In4Al2AsBi5 (P3m1)

This crystal was modelled from In4Al2AsSb5 (P3m1; itself made from InSb by substitution) by replacing Sb by Bi.

Our DFT code relaxed the cell in r2SCAN, with our DFT code's soft PAW datasets, plane waves to 500 eV, Gaussian smearing of 0.02 eV. A copy was also relaxed with PBEsol (our DFT code) and the machine-learned potential PET-MAD-S 1.6.

Computing times, on virtual CPUs of a shared AMD EPYC server
Method | k-points | One run
r2SCAN (our DFT code) | 6×6×1 | 58 s on 1 CPU
r2SCAN (VASP) | 6×6×1 | not given
PBEsol (our DFT code) | 6×6×1 | 31 s on 1 CPU
SCAN (VASP) | 6×6×1 | not given
TASK (VASP) | 6×6×1 | not given
HSE12s (VASP) | 3×3×1 | not given
HSE06 (VASP) | 4×4×1 | not given
PET-MAD-S 1.6 | n/a | under 1 s on 1 CPU
One run is the wall time to compute the 12-atom cell from scratch, at fixed geometry with those k-points, plus any analysis of its bands, orbitals and charges, which differs between methods. Semilocal runs correct the energies, forces and stresses of HSE06 (VASP) for a coarse k-mesh, and a single run's time leaves them out.

Trigonal, P3m1 (No. 156), with a = 4.613 Å, c = 22.591 Å
Al 1b (1/3, 2/3, 0.1620), 1a (0, 0, 0.4985)
As 1c (2/3, 1/3, 0.9625)
In 1a (0, 0, 0.9947), 1c (2/3, 1/3, 0.3315), 1b (1/3, 2/3, 0.6687), 1c (2/3, 1/3, 0.8453)
Bi 1a (0, 0, 0.1247), 1b (1/3, 2/3, 0.2839), 1c (2/3, 1/3, 0.4608), 1a (0, 0, 0.6205), 1b (1/3, 2/3, 0.7969)

At 0 K, r2SCAN finds no imaginary vibration at the zone centre.

Property | Method and value
Formation energy (eV/atom) | r2SCAN gives −0.075, PBEsol gives 0.060, PET-MAD-S 1.6 gives −0.083
Volume per atom (Å³) | r2SCAN gives 34.70, PBEsol gives 34.24, PET-MAD-S 1.6 gives 34.52
Bulk modulus (GPa) | PBEsol gives 40, PET-MAD-S 1.6 gives 41
Shear modulus (GPa) | PBEsol gives 19, PET-MAD-S 1.6 gives 21
Debye temperature from elasticity (K) | PBEsol gives 172, PET-MAD-S 1.6 gives 183
Highest TO phonon at Γ (cm⁻¹) | r2SCAN gives 278, PBEsol gives 274, PET-MAD-S 1.6 gives 285

It has no band gap in r2SCAN. It has none in HSE06 either.